Computed properties of LuInAl2O6 (P-3m1)

This crystal was derived from ScInAl2O6 (P-3m1; itself made from InGaO3 by substitution) by replacing Sc by Lu.

How was it computed?
We optimised the atoms and lattice with plane-wave HSE06 in our DFT code, keeping the symmetry. For comparison we relaxed it with r2SCAN (our DFT code) and the machine-learned potential SevenNet-l3i5.

Computing times, on virtual CPUs of a shared AMD EPYC server
Method | k-points | One run
HSE06 (our DFT code) | 9×9×2 | 49 s on 2 CPUs
r2SCAN (our DFT code) | 9×9×2 | 46 s on 1 CPU
r2SCAN+rVV10 (our DFT code) | 9×9×2 | 11 s on 1 CPU
mBEEF (VASP) | 9×9×2 | not given
HISS (our DFT code) | 7×7×2 | 27 s on 2 CPUs
HSE06+BSE (VASP) | 9×9×2 | not given
SevenNet-l3i5 | n/a | under 1 s on 1 CPU
One run is the wall time to compute the 10-atom cell from scratch, at fixed geometry with those k-points, plus any analysis of its bands, orbitals and charges, which differs between methods. Semilocal runs correct the energies, forces and stresses of HISS (our DFT code) for a coarse k-mesh, and a single run's time leaves them out. The time of a method with +BSE in its name includes its semilocal bands and screening, but not the run whose gap it borrows.

Where are the atoms?
{"space_group": "P-3m1 (No. 164)", "abc_angstrom": [3.31, 3.31, 11.67], "angles": [90, 90, 120], "sites": [["O", "2d", 0.3333, 0.6667, 0.4071], ["O", "2d", 0.3333, 0.6667, 0.09], ["O", "2c", 0, 0, 0.2502], ["Al", "2d", 0.3333, 0.6667, 0.2495], ["Lu", "1b", 0, 0, 0.5], ["In", "1a", 0, 0, 0]]}

What is known of its stability?
At 0 K, PBEsol in our DFT code finds it unstable, with imaginary vibration at the zone centre (down to 80i cm⁻¹), though PBEsol in the program VASP finds no imaginary vibration at the zone centre.

What does the calculation predict?
Property | Method and value
Band gap (eV) | HSE06 gives 4.38, r2SCAN gives 3.24
Formation energy (eV/atom) | HSE06 gives −2.856, r2SCAN gives −3.038, SevenNet-l3i5 gives −2.798
Volume per atom (Å³) | HSE06 gives 11.07, r2SCAN gives 11.08, SevenNet-l3i5 gives 11.34
Bulk modulus (GPa) | SevenNet-l3i5 gives 178
Harmonic-mean electron mass (m_e) | r2SCAN gives 0.406
Harmonic-mean hole mass (m_e) | r2SCAN gives 1.82

In HSE06 the gap is indirect. The hybrid HISS in our DFT code disagrees on the band gap, giving 5.55 eV. Excitons were added by the Bethe-Salpeter equation (HSE06+BSE, in VASP), on r2SCAN bands moved rigidly to the gap of HSE06. The equation's k-mesh and limited bands can put its refractive index 5% off, or 10% near the absorption edge. HSE06's gap is often 1 to 3 eV too narrow in a wide-gap crystal, and about 1 eV in a thin film, which puts the excitons too low by as much, and an index up to 15% too high. In HSE06+BSE, the mean refractive index at 589 nm is 1.95.